Relaxed structures: Zn2SeS

Superlattices of Zn2SeS and Zn2TeS were built with (001) interfaces. Each has n planes of Se and then n of Te, and n was varied. Each stands free: its atoms and lattice relaxed, so the two kinds of layer share one in-plane lattice. The two pure crystals are given unstrained, in the same structure.

Zn4TeSeS2 (P-4m2), 1 + 1 superlattice, relaxed in PBE (VASP):
{"group": "P-4m2", "cell": {"a": 4.041, "c": 11.367}, "sites": [["S", "2e", 0, 0, 0.2602], ["Se", "1c", 0.5, 0.5, 0.5], ["Te", "1b", 0.5, 0.5, 0], ["Zn", "2g", 0, 0.5, 0.3739], ["Zn", "2g", 0, 0.5, 0.8539]]}

Zn4TeSeS2 (P-4m2), 2 + 2 superlattice, relaxed in PBE (VASP):
{"group": "P-4m2", "cell": {"a": 4.041, "c": 22.735}, "sites": [["S", "1a", 0, 0, 0], ["S", "1d", 0, 0, 0.5], ["S", "2e", 0, 0, 0.2603], ["Se", "2f", 0.5, 0.5, 0.3802], ["Te", "2f", 0.5, 0.5, 0.1302], ["Zn", "2g", 0, 0.5, 0.0572], ["Zn", "2g", 0, 0.5, 0.3171], ["Zn", "2g", 0, 0.5, 0.5567], ["Zn", "2g", 0, 0.5, 0.7968]]}

Zn4TeSeS2 (P-4m2), 3 + 3 superlattice, relaxed in PBE (VASP):
{"group": "P-4m2", "cell": {"a": 4.042, "c": 34.081}, "sites": [["S", "2e", 0, 0, 0.0868], ["S", "2e", 0, 0, 0.2604], ["S", "2e", 0, 0, 0.4202], ["Se", "1c", 0.5, 0.5, 0.5], ["Se", "2f", 0.5, 0.5, 0.3403], ["Te", "1b", 0.5, 0.5, 0], ["Te", "2f", 0.5, 0.5, 0.1736], ["Zn", "2g", 0, 0.5, 0.1249], ["Zn", "2g", 0, 0.5, 0.2982], ["Zn", "2g", 0, 0.5, 0.458], ["Zn", "2g", 0, 0.5, 0.6176], ["Zn", "2g", 0, 0.5, 0.7777], ["Zn", "2g", 0, 0.5, 0.9513]]}
